Relaxed structures: La2Pd2Au3

One point defect at a time was put into La2Pd2Au3: Pd vacancy; Pd-on-Au antisite (12-fold site); B interstitial. The perfect cell has 28 atoms. Its lattice was held, and the atoms relaxed.

La2Pd2Au3 (C2/m), relaxed in r2SCAN:
{"group": "C2/m", "cell": {"a": 10.073, "b": 4.398, "c": 7.281, "beta": 109.76}, "sites": [["Au", "2a", 0, 0, 0], ["Au", "4i", 0.1218, 0, 0.4338], ["La", "4i", 0.1301, 0.5, 0.7622], ["Pd", "4i", 0.1554, 0.5, 0.2009]]}

La2Pd2Au3 (C2/m), relaxed in PBEsol:
{"group": "C2/m", "cell": {"a": 9.918, "b": 4.403, "c": 7.167, "beta": 110.81}, "sites": [["Au", "2a", 0, 0, 0], ["Au", "4i", 0.1224, 0, 0.4335], ["La", "4i", 0.1309, 0.5, 0.7613], ["Pd", "4i", 0.1522, 0.5, 0.1987]]}

La2Pd2Au3 (C2/m), relaxed in r2SCAN+D3(BJ):
{"group": "C2/m", "cell": {"a": 9.998, "b": 4.381, "c": 7.227, "beta": 109.9}, "sites": [["Au", "2a", 0, 0, 0], ["Au", "4i", 0.122, 0, 0.4337], ["La", "4i", 0.1296, 0.5, 0.7622], ["Pd", "4i", 0.1558, 0.5, 0.2]]}

A neutral Pd vacancy in La2Pd2Au3 (C2/m), 28-atom cell, relaxed in r2SCAN:
27
Lattice="-2.4452 4.3985 6.8577 -2.4452 -4.3985 6.8577 10.0725 0 -0.0243" pbc="T T T"
Pd 6.154 0 1.342
La 3.156 0 1.592
Au 0.252 0 3.03
Au 2.387 -2.141 3.893
Au 7.478 0 3.863
Au 2.387 2.141 3.893
La -0.542 -2.197 5.199
La 4.347 0 5.227
La -0.542 2.197 5.199
Pd 6.538 -2.181 5.458
Pd 6.538 2.181 5.458
Au 2.517 -2.157 6.826
Au -2.399 0 6.837
Au 2.517 2.157 6.826
Pd -1.35 -2.194 8.22
Pd 3.642 0 8.232
Pd -1.35 2.194 8.22
La 5.75 -2.205 8.46
La 5.75 2.205 8.46
La 0.702 0 8.56
Au 2.751 -2.213 9.821
Au -2.288 0 9.82
Au 2.751 2.213 9.821
Au 5.024 0 10.724
La 2.052 0 12.095
Pd -0.903 0 12.307
Au -4.842 0 13.683

A neutral Pd vacancy in La2Pd2Au3 (C2/m), 28-atom cell, relaxed in PBEsol:
27
Lattice="-2.4688 4.4025 6.7279 -2.4688 -4.4025 6.7279 9.9178 0 -0.1137" pbc="T T T"
Pd 6.003 0 1.216
La 3.079 0 1.529
Au 0.225 0 2.971
Au 7.296 0 3.705
Au 2.31 -2.159 3.778
Au 2.31 2.159 3.778
La -0.569 -2.189 5.089
La 4.223 0 5.073
La -0.569 2.189 5.089
Pd 6.42 -2.193 5.289
Pd 6.42 2.193 5.289
Au 2.437 -2.144 6.649
Au 2.437 2.144 6.649
Au -2.457 0 6.713
Pd -1.437 -2.194 8.037
Pd 3.505 0 8.038
Pd -1.437 2.194 8.037
La 5.574 -2.211 8.237
La 5.574 2.211 8.237
La 0.613 0 8.348
Au 2.625 -2.229 9.569
Au -2.313 0 9.63
Au 2.625 2.229 9.569
Au 4.878 0 10.456
La 1.935 0 11.782
Pd -0.959 0 12.078
Au -4.893 0 13.436

A neutral Pd vacancy in La2Pd2Au3 (C2/m), 28-atom cell, relaxed in r2SCAN+D3(BJ):
27
Lattice="-2.4354 4.3811 6.8048 -2.4354 -4.3811 6.8048 9.9978 0 -0.0364" pbc="T T T"
Pd 6.105 0 1.303
La 3.133 0 1.574
Au 0.257 0 3.019
Au 7.409 0 3.818
Au 2.362 -2.129 3.859
Au 2.362 2.129 3.859
La -0.544 -2.179 5.161
La 4.301 0 5.181
La -0.544 2.179 5.161
Pd 6.477 -2.176 5.409
Pd 6.477 2.176 5.409
Au 2.483 -2.139 6.765
Au -2.401 0 6.785
Au 2.483 2.139 6.765
Pd -1.345 -2.183 8.151
Pd 3.617 0 8.162
Pd -1.345 2.183 8.151
La 5.702 -2.199 8.386
La 5.702 2.199 8.386
La 0.694 0 8.483
Au 2.72 -2.209 9.733
Au -2.278 0 9.745
Au 2.72 2.209 9.733
Au 4.978 0 10.634
La 2.018 0 11.986
Pd -0.913 0 12.216
Au -4.822 0 13.583

A neutral Pd-on-Au antisite (12-fold site) in La2Pd2Au3 (C2/m), 28-atom cell, relaxed in r2SCAN:
28
Lattice="-2.4452 4.3985 6.8577 -2.4452 -4.3985 6.8577 10.0725 0 -0.0243" pbc="T T T"
Au 0 0 0.031
Pd 6.087 0 1.37
La 3.115 0 1.617
Pd 0.171 0 2.97
Au 2.41 -2.173 3.857
Au 7.504 0 3.857
Au 2.41 2.173 3.857
La -0.542 -2.177 5.201
La 4.49 0 5.202
La -0.542 2.177 5.201
Pd 6.565 -2.202 5.467
Pd 1.521 0 5.461
Pd 6.565 2.202 5.467
Au 2.588 -2.199 6.843
Au 7.619 0 6.838
Au 2.588 2.199 6.843
Pd -1.385 -2.195 8.234
Pd 3.66 0 8.213
Pd -1.385 2.195 8.234
La 5.74 -2.219 8.488
La 0.696 0 8.486
La 5.74 2.219 8.488
Au 2.755 -2.194 9.825
Au -2.282 0 9.836
Au 2.755 2.194 9.825
Au 5.013 0 10.723
La 2.045 0 12.069
Pd -0.909 0 12.315

A neutral Pd-on-Au antisite (12-fold site) in La2Pd2Au3 (C2/m), 28-atom cell, relaxed in PBEsol:
28
Lattice="-2.4688 4.4025 6.7279 -2.4688 -4.4025 6.7279 9.9178 0 -0.1137" pbc="T T T"
Au -0.001 0 0.025
Pd 5.956 0 1.27
La 3.041 0 1.56
Pd 0.153 0 2.897
Au 7.334 0 3.707
Au 2.334 -2.18 3.757
Au 2.334 2.18 3.757
La 4.384 0 5.046
La -0.572 -2.178 5.088
La -0.572 2.178 5.088
Pd 6.439 -2.205 5.3
Pd 1.47 0 5.34
Pd 6.439 2.205 5.3
Au 7.442 0 6.617
Au 2.488 -2.2 6.67
Au 2.488 2.2 6.67
Pd -1.461 -2.198 8.048
Pd 3.512 0 7.986
Pd -1.461 2.198 8.048
La 5.569 -2.224 8.251
La 0.604 0 8.295
La 5.569 2.224 8.251
Au 2.632 -2.196 9.579
Au -2.327 0 9.635
Au 2.632 2.196 9.579
Au 4.836 0 10.443
La 1.915 0 11.782
Pd -0.986 0 12.072

A neutral Pd-on-Au antisite (12-fold site) in La2Pd2Au3 (C2/m), 28-atom cell, relaxed in r2SCAN+D3(BJ):
28
Lattice="-2.4354 4.3811 6.8048 -2.4354 -4.3811 6.8048 9.9978 0 -0.0364" pbc="T T T"
Au 0.002 0 0.028
Pd 6.045 0 1.345
La 3.093 0 1.6
Pd 0.168 0 2.944
Au 2.386 -2.167 3.825
Au 7.436 0 3.817
Au 2.386 2.167 3.825
La -0.548 -2.169 5.16
La 4.447 0 5.155
La -0.548 2.169 5.16
Pd 6.503 -2.193 5.42
Pd 1.495 0 5.419
Pd 6.503 2.193 5.42
Au 2.561 -2.189 6.785
Au 7.554 0 6.773
Au 2.561 2.189 6.785
Pd 3.633 0 8.136
Pd -1.378 -2.187 8.162
Pd -1.378 2.187 8.162
La 5.692 -2.211 8.411
La 0.685 0 8.415
La 5.692 2.211 8.411
Au 2.725 -2.186 9.74
Au 2.725 2.186 9.74
Au -2.274 0 9.758
Au 4.962 0 10.63
La 2.012 0 11.969
Pd -0.925 0 12.225

A neutral B interstitial in La2Pd2Au3 (C2/m), 28-atom cell, relaxed in r2SCAN:
29
Lattice="-2.4452 4.3985 6.8577 -2.4452 -4.3985 6.8577 10.0725 0 -0.0243" pbc="T T T"
Pd 6.071 -0.01 1.335
La 3.071 -0.066 1.621
Au 0.151 -0.045 3.055
Au 2.379 -2.199 3.892
Au 7.473 0.139 3.947
Au 2.479 2.199 3.939
B 6.558 2.199 4.086
La 4.551 0.051 5.22
La -0.462 2.199 5.22
La -0.517 -2.199 5.324
Pd 6.618 -2.199 5.341
Pd 1.556 0.028 5.507
Pd 6.727 2.199 6.079
Au 2.602 -2.199 6.753
Au 2.629 2.199 6.858
Au -2.38 -4.259 6.974
Au -2.38 -0.14 6.974
Pd 3.626 0.01 8.193
Pd -1.464 2.199 8.257
Pd -1.343 -2.199 8.422
La 5.709 -2.199 8.436
La 0.626 0.066 8.479
La 5.613 2.199 8.741
Au 2.57 -2.199 9.549
Au 2.656 2.199 9.819
Au -2.294 0.045 9.912
Au 5.028 -0.139 10.804
La 2.106 -0.051 12.078
Pd -0.89 -0.028 12.365

A neutral B interstitial in La2Pd2Au3 (C2/m), 28-atom cell, relaxed in PBEsol:
29
Lattice="-2.4688 4.4025 6.7279 -2.4688 -4.4025 6.7279 9.9178 0 -0.1137" pbc="T T T"
Pd 5.938 0.006 1.27
La 3.004 -0.079 1.563
Au 0.14 -0.017 2.984
Au 2.307 -2.201 3.782
Au 7.321 0.131 3.8
Au 2.371 2.201 3.84
B 6.506 2.201 3.866
La 4.433 0.058 5.056
La -0.523 2.201 5.126
La -0.537 -2.201 5.221
Pd 6.496 -2.201 5.167
Pd 1.51 0.027 5.394
Pd 6.522 2.201 5.868
Au 2.547 -2.201 6.569
Au 2.547 2.201 6.699
Au -2.429 -4.281 6.833
Au -2.429 -0.122 6.833
Pd 3.47 -0.006 7.998
Pd -1.544 2.201 8.096
Pd -1.395 -2.201 8.201
La 5.552 -2.201 8.17
La 0.536 0.079 8.291
La 5.452 2.201 8.524
Au 2.391 -2.201 9.332
Au 2.532 2.201 9.576
Au -2.329 0.017 9.712
Au 4.852 -0.131 10.528
La 1.964 -0.058 11.784
Pd -0.959 -0.027 12.122

A neutral B interstitial in La2Pd2Au3 (C2/m), 28-atom cell, relaxed in r2SCAN+D3(BJ):
29
Lattice="-2.4354 4.3811 6.8048 -2.4354 -4.3811 6.8048 9.9978 0 -0.0364" pbc="T T T"
Pd 6.034 -0.003 1.322
La 3.052 -0.07 1.602
Au 0.151 -0.038 3.027
Au 2.355 -2.191 3.854
Au 7.412 0.131 3.907
Au 2.444 2.191 3.911
B 6.52 2.191 4.029
La 4.508 0.053 5.172
La -0.479 2.191 5.184
La -0.518 -2.191 5.283
Pd 6.555 -2.191 5.295
Pd 1.533 0.028 5.468
Pd 6.64 2.191 6.024
Au 2.584 -2.191 6.691
Au 2.606 2.191 6.807
Au -2.375 -4.245 6.914
Au -2.375 -0.136 6.914
Pd 3.598 0.003 8.127
Pd -1.458 2.191 8.185
Pd -1.328 -2.191 8.341
La 5.662 -2.191 8.353
La 0.616 0.07 8.407
La 5.568 2.191 8.671
Au 2.519 -2.191 9.471
Au 2.629 2.191 9.737
Au -2.285 0.038 9.832
Au 4.977 -0.131 10.712
La 2.073 -0.053 11.977
Pd -0.902 -0.028 12.273
